Relaxed structures: Li2LuBiS4

Films of Li2LuBiS4 with (010) faces were cut to different thicknesses. Each has the bulk's composition, and bare surfaces. Indices refer to the conventional cell of the ordered crystal (C2/m). On the hexagonal axes of the simpler crystal in which Lu and Bi aren't told apart, (010) is of the type {11-20}. The in-plane lattice was held at the bulk's, and all atoms relaxed.

The (010) surface of Li2LuBiS4 (C2/m), 3.8 Å film, relaxed in PBEsol (GPAW):
16
Lattice="6.7455 0.0006 0 -2.2148 12.2561 0 0 0 14.9238" pbc="T T F"
S 3.363 4.47 6.271
S 1.167 7.786 6.271
Bi -1.107 6.128 6.512
S 5.529 1.377 6.642
S -0.999 10.88 6.642
Li 1.285 3.081 7.01
Li 3.246 9.175 7.01
Lu 3.373 0 7.191
Lu 2.265 6.128 7.733
Li 4.353 3.047 7.914
Li 0.178 9.209 7.914
S 0.109 4.752 8.282
S 4.422 7.505 8.282
Bi 0 0 8.412
S 2.275 1.658 8.653
S 2.256 10.598 8.653

The (010) surface of Li2LuBiS4 (C2/m), 5.8 Å film, relaxed in PBEsol (GPAW):
24
Lattice="6.7455 0.0006 0 -2.2148 12.2561 0 0 0 16.8477" pbc="T T F"
S 5.425 1.457 6.417
S -0.894 10.8 6.417
Bi -1.107 6.128 6.522
S 3.396 4.638 6.568
S 1.135 7.618 6.568
Lu 3.373 0 6.693
Li 1.379 3.185 6.778
Li 3.152 9.071 6.778
Bi 0 0 8.424
S 2.286 1.569 8.424
Li 4.507 2.981 8.424
S -0.012 4.581 8.424
Lu 2.265 6.128 8.424
S 4.543 7.675 8.424
Li 0.024 9.275 8.424
S 2.244 10.688 8.424
Li 1.379 3.185 10.07
Li 3.152 9.071 10.07
Lu 3.373 0 10.154
S 3.396 4.638 10.28
Bi -1.107 6.128 10.325
S 1.135 7.618 10.28
S 5.425 1.457 10.431
S -0.894 10.8 10.431

The (010) surface of Li2LuBiS4 (C2/m), 7.7 Å film, relaxed in PBEsol (GPAW):
32
Lattice="6.7455 0.0006 0 -2.2148 12.2561 0 0 0 18.7715" pbc="T T F"
S 5.449 1.409 6.397
S 3.367 4.546 6.416
S 1.164 7.71 6.416
S -0.918 10.847 6.397
Bi -1.107 6.128 6.473
Lu 3.373 0 6.943
Li 1.45 3.152 6.903
Li 3.081 9.105 6.903
Li 4.518 3.122 7.995
Li 0.013 9.135 7.995
Lu 2.265 6.128 8.078
Bi 0 0 8.166
S 0.04 4.593 8.194
S 4.491 7.664 8.194
S 2.308 1.552 8.58
S 2.223 10.704 8.58
S 3.33 4.576 10.192
S 1.2 7.68 10.192
S 5.599 1.536 10.577
Bi -1.107 6.128 10.605
S -1.068 10.721 10.577
Lu 3.373 0 10.693
Li 1.121 3.007 10.777
Li 3.41 9.25 10.777
Lu 2.265 6.128 11.829
Li 4.188 2.977 11.869
Li 0.342 9.28 11.869
Bi 0 0 12.299
S 2.271 1.582 12.355
S 0.189 4.719 12.374
S 4.341 7.537 12.374
S 2.26 10.674 12.355

The (010) surface of Li2LuBiS4 (C2/m), 9.6 Å film, relaxed in PBEsol (GPAW):
40
Lattice="6.7455 0.0006 0 -2.2148 12.2561 0 0 0 20.6954" pbc="T T F"
S 5.431 1.43 6.336
S -0.9 10.826 6.336
Bi -1.107 6.128 6.539
S 3.396 4.587 6.594
S 1.134 7.67 6.594
Lu 3.373 0 6.774
Li 1.45 3.205 6.846
Li 3.081 9.052 6.846
Bi 0 0 8.179
Li 4.511 3.004 8.234
Li 0.019 9.253 8.234
S 0.019 4.564 8.313
S 4.512 7.693 8.313
Lu 2.265 6.128 8.356
S 2.293 1.559 8.456
S 2.238 10.697 8.456
Lu 3.373 0 10.348
S 5.492 1.586 10.348
Li 1.013 2.829 10.348
S 3.31 4.637 10.348
Bi -1.107 6.128 10.348
S 1.221 7.62 10.348
Li 3.518 9.427 10.348
S -0.961 10.671 10.348
S 2.293 1.559 12.24
S 2.238 10.697 12.24
Lu 2.265 6.128 12.34
S 0.019 4.564 12.382
S 4.512 7.693 12.382
Bi 0 0 12.517
Li 4.511 3.004 12.461
Li 0.019 9.253 12.461
Li 1.45 3.205 13.849
Li 3.081 9.052 13.849
Lu 3.373 0 13.921
S 3.396 4.587 14.101
S 1.134 7.67 14.101
Bi -1.107 6.128 14.156
S 5.431 1.43 14.36
S -0.9 10.826 14.36
